Relaxed structures: Mg3SSe2

Films of Mg3SSe2 with (100) faces were cut to different thicknesses. Each has the bulk's composition, and bare surfaces. Indices refer to the conventional cell of the ordered crystal (I-4m2). On the cubic axes of the simpler crystal in which S and Se aren't told apart, (100) is of the type {110}. The in-plane lattice was held at the bulk's, and all atoms relaxed.

The (100) surface of Mg3SSe2 (I-4m2), 4.1 Å film, relaxed in PBEsol (VASP):
12
Lattice="4.1345 0 0 0 17.4671 0 0 0 15.0673" pbc="T T F"
Se 0 0.975 5.54
Mg 2.067 2.322 5.906
Se 0 8.246 5.938
Mg 0 5.762 6.097
S 2.067 4.64 6.36
Mg 2.067 8.622 7.287
Mg 0 17.356 7.781
S 0 13.374 8.708
Mg 2.067 14.495 8.97
Se 2.067 16.98 9.129
Mg 0 11.056 9.161
Se 2.067 9.708 9.527

The (100) surface of Mg3SSe2 (I-4m2), 6.2 Å film, relaxed in PBEsol (VASP):
18
Lattice="4.1345 0 0 0 17.4671 0 0 0 17.1346" pbc="T T F"
Se 0 1.548 6.344
Se 0 7.19 6.327
S 0 13.161 6.487
Mg 2.067 8.483 6.819
Mg 2.067 14.297 6.831
Mg 2.067 2.834 6.85
Mg 0 0.244 8.567
S 2.067 4.543 8.567
Mg 0 5.916 8.567
Se 2.067 10.33 8.567
Mg 0 11.885 8.567
Se 2.067 16.16 8.567
Mg 2.067 2.834 10.284
Mg 2.067 8.483 10.316
Mg 2.067 14.297 10.304
S 0 13.161 10.647
Se 0 1.548 10.791
Se 0 7.19 10.808

The (100) surface of Mg3SSe2 (I-4m2), 8.3 Å film, relaxed in PBEsol (VASP):
24
Lattice="4.1345 0 0 0 17.4671 0 0 0 19.2018" pbc="T T F"
Se 0 1.708 6.314
Se 0 7.078 6.395
S 0 13.127 6.359
Mg 2.067 14.219 6.818
Mg 2.067 8.324 7.014
Mg 2.067 2.88 7.061
Mg 0 0.184 8.338
Mg 0 11.786 8.359
Se 2.067 16.128 8.488
Mg 0 5.845 8.614
Se 2.067 10.278 8.62
S 2.067 4.512 8.833
S 0 13.245 10.369
Se 0 1.544 10.582
Mg 2.067 14.579 10.588
Se 0 7.394 10.714
Mg 2.067 3.052 10.843
Mg 2.067 8.918 10.864
Mg 0 11.613 12.141
Mg 0 17.058 12.188
Mg 0 5.485 12.384
S 2.067 4.393 12.842
Se 2.067 15.812 12.807
Se 2.067 10.441 12.888
